Crystal record: CoZnSn (Ama2)

The starting structure is a calculated one from the Alexandria database (agm002057572).

How was it computed?
Structure relaxed by r2SCAN in our DFT code. Also run on that structure: the hybrid HSE06 (our DFT code). Relaxed separately: PBEsol (our DFT code) and the machine-learned potential MACE-MPA-0.

Computing times, on virtual CPUs of a shared AMD EPYC server
Method | k-points | One run
r2SCAN (our DFT code) | 10×8×8 | 1.7 min on 1 CPU
r2SCAN (VASP) | 10×8×8 | not given
PBEsol (our DFT code) | 10×8×8 | 65 s on 1 CPU
TM (VASP) | 10×8×8 | not given
r2SCAN+rVV10 (our DFT code) | 10×8×8 | 56 s on 1 CPU
HSE06 (our DFT code) | 10×8×8 | 2 min on 8 CPUs
MACE-MPA-0 | n/a | under 1 s on 1 CPU
One run is the wall time to compute the 6-atom cell from scratch, at fixed geometry with those k-points, plus any analysis of its bands, orbitals and charges, which differs between methods.

The properties listed below are for a state with no moment on Co. HSE06 tends to make a metal's bands too wide and its moments too large, so a GGA is often nearer to measurement. The density of states is a broadened average over interpolated bands, and can be 20% or more from the value at the Fermi level itself. A review of the runs doubts the formation energy from r2SCAN (our DFT code), r2SCAN+rVV10 (our DFT code) and HSE06 (our DFT code), as a missing or small moment may come from starting with too little spin, or none.

Where are the atoms?
data_CoZnSn
_symmetry_space_group_name_H-M 'Ama2'
_symmetry_Int_Tables_number 40
_cell_length_a 4.175
_cell_length_b 8.149
_cell_length_c 5.914
_cell_angle_alpha 90
_cell_angle_beta 90
_cell_angle_gamma 90
loop_
_atom_site_label
_atom_site_fract_x
_atom_site_fract_y
_atom_site_fract_z
Co1 0.25 0.1096 0.9997
Zn1 0.25 0.3818 0.2343
Sn1 0.75 0.1553 0.2365

What does the calculation predict?
Formation energy (eV/atom): r2SCAN gives 0.061, PBEsol gives −0.071, MACE-MPA-0 gives −0.067
Volume per atom (Å³): r2SCAN gives 16.77, PBEsol gives 16.47, MACE-MPA-0 gives 17.29
Bulk modulus (GPa): PBEsol gives 105, MACE-MPA-0 gives 91
Density of states at E_F (states/eV per atom): r2SCAN gives 0.52, HSE06 gives 0.36, PBEsol gives 0.56
Shear modulus (GPa): PBEsol gives 49, MACE-MPA-0 gives 46
Debye temperature from elasticity (K): PBEsol gives 321, MACE-MPA-0 gives 312
Highest phonon at Γ (cm⁻¹): PBEsol gives 295, MACE-MPA-0 gives 255

It has no band gap in r2SCAN, and the states at the Fermi level are mainly Co d. It has none in HSE06 either.

What is known of its stability?
At 0 K, PBEsol finds no imaginary vibration at the zone centre. In r2SCAN it is unstable against its elements.